Crystal record: Sr3CaH8 (I4/mmm)

Sr3CaH8 was built from Sr3CaF8 (I4/mmm) by replacing F by H.

How was it computed?
Structure relaxed by HSE06 in our DFT code. Relaxed separately: r2SCAN (our DFT code) and the machine-learned potential SevenNet-0.

Computing times, on virtual CPUs of a shared Intel Xeon server
Method | k-points | One run
HSE06 (our DFT code) | 6×6×6 | 90 s on 4 CPUs
r2SCAN (our DFT code) | 6×6×6 | 1.9 min on 1 CPU
r2SCAN+D3(BJ)-ATM (our DFT code) | 6×6×6 | 46 s on 1 CPU
HSE12s (our DFT code) | 3×3×3 | 91 s on 1 CPU
SevenNet-0 | n/a | 1 s on 1 CPU
One run is the wall time to compute the 12-atom cell from scratch, at fixed geometry with those k-points, plus any analysis of its bands, orbitals and charges, which differs between methods. Semilocal runs correct the energies, forces and stresses of HSE12s (our DFT code) for a coarse k-mesh, and a single run's time leaves them out.

What does the calculation predict?
Property | Method and value
Band gap (eV) | HSE06 gives 1.50, r2SCAN gives 0.96
Formation energy (eV/atom) | HSE06 gives −0.573, r2SCAN gives −0.629, SevenNet-0 gives −0.601
Volume per atom (Å³) | HSE06 gives 15.82, r2SCAN gives 15.83, SevenNet-0 gives 15.73
Bulk modulus (GPa) | SevenNet-0 gives 35
Harmonic-mean electron mass (m_e) | r2SCAN gives 0.521
Harmonic-mean hole mass (m_e) | r2SCAN gives 0.35

In HSE06 the gap is indirect. Local-orbital LDA in the program SIESTA disagrees on the band gap, giving 0.00 eV. SOGGA typically makes a semiconductor's gap 1.2 eV too narrow. SOGGA in the program VASP disagrees on the band gap, giving 0.11 eV.

What is known of its stability?
At 0 K, HSE06 finds no imaginary vibration at the zone centre.

Where are the atoms?
The crystal is tetragonal (I4/mmm). Its primitive cell in POSCAR format:
Sr3CaH8
1.0
-2.8749 2.8749 5.7428
2.8749 -2.8749 5.7428
2.8749 2.8749 -5.7428
H Ca Sr
8 1 3
Direct
0.621 0.621 0.4859
0.379 0.379 0.5141
0.621 0.1351 0
0.379 0.8649 0
0.1351 0.1351 0.5141
0.8649 0.8649 0.4859
0.1351 0.621 0
0.8649 0.379 0
0.5 0.5 0
0 0 0
0.75 0.25 0.5
0.25 0.75 0.5

Sr has 8 H at 2.51 to 2.52 Å; Ca has 8 H at 2.42 Å.